Hg3Zn3SSe5 (P3m1)

This crystal was built from Cd3Zn3SSe5 (P3m1; itself made from CdSe by substitution) by replacing Cd by Hg.

Method
We optimised the atoms and lattice with plane-wave PBEsol in VASP, keeping the symmetry. We then ran the hybrid HSE06 (VASP) on the result. For comparison we relaxed it with the machine-learned potential PET-OMAD-S.

Computing times, on virtual CPUs of a shared server
Method | k-points | One run
PBEsol (VASP) | 8×8×1 | 5.2 min on 1 CPU
LAK (VASP) | 8×8×1 | 36 min on 4 CPUs
HSE06 (VASP) | 4×4×1 | 7.8 min on 8 CPUs
PET-OMAD-S | n/a | under 1 s on 1 CPU
One run is the wall time to compute the 12-atom cell from scratch, at fixed geometry with those k-points, plus any analysis of its bands, orbitals and charges, which differs between methods.

Spin-orbit coupling is left out of the properties listed below, though the crystal holds Hg. The formation energy's elemental references include the S8 molecule.

Structure
data_Hg3Zn3SSe5
_symmetry_space_group_name_H-M 'P3m1'
_symmetry_Int_Tables_number 156
_cell_length_a 4.106
_cell_length_b 4.106
_cell_length_c 20.571
_cell_angle_alpha 90
_cell_angle_beta 90
_cell_angle_gamma 120
loop_
_atom_site_label
_atom_site_fract_x
_atom_site_fract_y
_atom_site_fract_z
S1 0.3333 0.6667 0.7974
Zn1 0.3333 0.6667 0.6844
Zn2 0.6667 0.3333 0.8281
Zn3 0.3333 0.6667 0.9836
Se1 0.6667 0.3333 0.2834
Se2 0.3333 0.6667 0.1022
Se3 0.6667 0.3333 0.647
Se4 0.3333 0.6667 0.4648
Se5 0.6667 0.3333 0.9471
Hg1 0.6667 0.3333 0.1564
Hg2 0.3333 0.6667 0.3378
Hg3 0.6667 0.3333 0.5195

Properties
Property | Method and value
Band gap (eV) | PBEsol gives 0.00, HSE06 gives 0.50
Formation energy (eV/atom) | PBEsol gives −0.403, PET-OMAD-S gives −0.415
Volume per atom (Å³) | PBEsol gives 25.04, PET-OMAD-S gives 24.90
Bulk modulus (GPa) | PET-OMAD-S gives 56

It has no band gap in PBEsol. Local-orbital RPBE in the program SIESTA disagrees on the volume per atom, giving 27.23 Å³.

Stability
At 0 K, PET-OMAD-S finds a vibration that is very soft or unstable.